Crystal record: Co5B2Si (I4/mcm)

The starting structure is that of Co5B2P (I4/mcm), with P replaced by Si.

Method
VASP relaxed the atoms and the lattice in PBE, with PBE PAW potentials (B, Si, Co), a 520 eV cutoff, Gaussian smearing of 0.1 eV and 7×7×7 k-points along the computed cell's own vectors. The spins are collinear and spin–orbit coupling is left out, so no moment has an orbital part. An atom's moment is the part within a sphere round it, so the atoms' moments needn't add up to the cell's. In a test, such moments on V to Ni lay typically 0.2 to 0.4 μB from measured ordered moments. In a test, a search of spin orders like the one below ended with antiparallel spins for three in four known antiferromagnets, and with parallel ones for seven in eight ferromagnets.

Computing times, on virtual CPUs of a shared server
Method | k-points | Work | Runs | Total CPU time
PBE (VASP) | 7×7×7 | 1 cell of 16 atoms, relaxed | 7 | 4.4 h
A total includes any relaxation, mostly from another method's geometry, and further runs for band edges, spin states, other properties or references, whose cells and meshes can differ.

The PBE formation energy is against the pure elements, each relaxed by the same method, and has no fitted corrections. In a test on known compounds, such values lay typically 0.05 eV per atom from measured enthalpies, and over 0.18 in one case of ten. It doesn't show whether the crystal is stable against other compounds.

Results
Net spin moment of the 16-atom cell: PBE gives 4.49 μB
Formation energy: PBE gives −0.339 eV/atom
Volume: PBE gives 9.37 Å³ per atom

In PBE the state given has parallel spins, and no gap or one of under 0.1 eV. Its spins started with sizes of 2.5 μB on Co. The crystal was first relaxed from a start with parallel spins, and two other patterns of signs were then tried at that geometry. The first state is the one given. The nearest other had no atom with a moment of 0.1 μB or more, with a net moment of 0.00 μB for this cell, and lay 16 meV per atom of Co above it. An order that wasn't tried may lie lower. The relaxation kept the symmetry of the atoms and their starting spins. Any distortions of under 0.02 Å were then averaged out.

Structure
The crystal is tetragonal, I4/mcm (No. 140), with a = 5.497 Å, c = 9.927 Å. These and the sites are of the conventional cell, and the computed one has 16 atoms.

Element | Site | Position | Spin moment in PBE (μB)
B | 8h | 0.1223, 0.3777, 0 | −0.03
Si | 4a | 0, 0, 1/4 | −0.02
Co | 4c | 0, 0, 0 | 0.84
Co | 16l | 0.3301, 0.1699, 0.1335 | 0.38